Computed properties of Hf2ZrC2N (C2/m)

Hf2ZrC2N was modelled from Hf2ZrN3 (C2/m; itself made from HfN by substitution) by replacing 66.7% of the N by C in an ordered pattern.

The geometry is from r2SCAN (VASP, 520 eV cutoff) under symmetry constraints. Values from the machine-learned potential PET-OMat-S follow a separate relaxation.

Computing times, on virtual CPUs of a shared Intel Xeon server
Method | k-points | One run
r2SCAN (VASP) | 11×11×4 | 3 min on 16 CPUs
LAK (VASP) | 11×11×4 | 6.7 min on 12 CPUs
PET-OMat-S | n/a | under 1 s on 1 CPU
One run is the wall time to compute the 12-atom cell from scratch, at fixed geometry with those k-points, plus any analysis of its bands, orbitals and charges, which differs between methods.

The formation energy's elemental references include diamond-cubic C. The density of states is a broadened average over interpolated bands, and can be 20% or more from the value at the Fermi level itself.

Formation energy (eV/atom): r2SCAN gives −1.494, PET-OMat-S gives −1.319
Volume per atom (Å³): r2SCAN gives 12.33, PET-OMat-S gives 12.42
Bulk modulus (GPa): PET-OMat-S gives 238
Density of states within 0.4 eV of E_F (states/eV per atom): r2SCAN gives 0.19

It has no band gap in r2SCAN, and the states at the Fermi level are mainly Hf d and Zr d.

At 0 K, PET-OMat-S finds no imaginary vibration in a supercell of 48 atoms. Its r2SCAN energy of mixing from Hf2ZrN3 and Hf2ZrC3 in the C2/m structure is −68 meV/atom.

The crystal is monoclinic (C2/m). Its primitive cell in POSCAR format:
Hf2ZrC2N
1.0
5.4206 -1.6345 0.0049
5.4206 1.6345 0.0049
-3.9347 0 8.3475
N C Zr Hf
2 4 2 4
Direct
0.9965 0.9965 0.2476
0.0035 0.0035 0.7524
0.6652 0.6652 0.5844
0.3336 0.3336 0.9185
0.6664 0.6664 0.0815
0.3348 0.3348 0.4156
0.6679 0.6679 0.3338
0.3321 0.3321 0.6662
0.6683 0.6683 0.8343
0.3317 0.3317 0.1657
0 0 0.5
0 0 0